Orthorhombic Co6CuAg2Al6 from first principles

Co6CuAg2Al6 was built from Co2CuAl2 (Immm; itself made from Al by substitution) by replacing 66.7% of the Cu by Ag in an ordered pattern.

The geometry is from PBEsol (VASP, 500 eV cutoff) under symmetry constraints. Single-point runs followed with r2SCAN (VASP).

Computing times, on virtual CPUs of a shared Intel Xeon server
Method | k-points | One run
PBEsol (VASP) | 8×8×8 | not given
r2SCAN (VASP) | 8×8×8 | not given
PBEsol+DMFT (w2dynamics) | 10×10×10 | 18 min on 16 CPUs
One run is the wall time to compute the 15-atom cell from scratch, at fixed geometry with those k-points, plus any analysis of its bands, orbitals and charges, which differs between methods. DMFT's k-points and times are for primitive cells, which can have fewer atoms, and one run covers its bands and all the iterations of its loop.

The density of states is a broadened average over interpolated bands, and can be 20% or more from the value at the Fermi level itself. Bulk Co6CuAg2Al6 was computed with parallel spins. At its relaxed geometry under PBEsol, one antiparallel start ends about 100 meV per magnetic atom higher, and no other order was tried. The k-mesh alone can make changes of about 3% in the density of states, so its trend here is hardly resolved.

{"space_group": "Fmmm (No. 69)", "abc_angstrom": [3.972, 11.923, 16.047], "angles": [90, 90, 90], "sites": [["Al", "8i", 0, 0, 0.3815], ["Al", "16m", 0, 0.1646, 0.1188], ["Co", "16m", 0, 0.1673, 0.2943], ["Co", "8i", 0, 0, 0.2068], ["Cu", "4a", 0, 0, 0], ["Ag", "8h", 0, 0.3383, 0]]}

Its PBEsol energy of mixing from Co2CuAl2 and Co2AgAl2 in the I4/mmm structure is +12 meV/atom.

Method | Formation energy (eV/atom) | Spin moment per atom (μB) | Volume per atom (Å³) | Density of states within 0.4 eV of E_F (states/eV per atom)
PBEsol | −0.225 | 0.46 | 12.67 | 0.73
r2SCAN | n/a | 0.54 | n/a | 0.58

It has no band gap in PBEsol, and the states at the Fermi level are mainly Co d. The machine-learned potential MACE-MPA-0 has no result, as it relaxes the crystal to another structure. The force field EAM has no result, as it relaxes the crystal to another structure. Dynamical mean-field theory (PBEsol+DMFT in w2dynamics; U = 7.3 eV and J = 0.88 eV on Co d) describes the paramagnet at 600 K. Such results depend on U and J. The paramagnet is a Fermi liquid. It has a mass enhancement of 2.0 and no large unscreened d moment.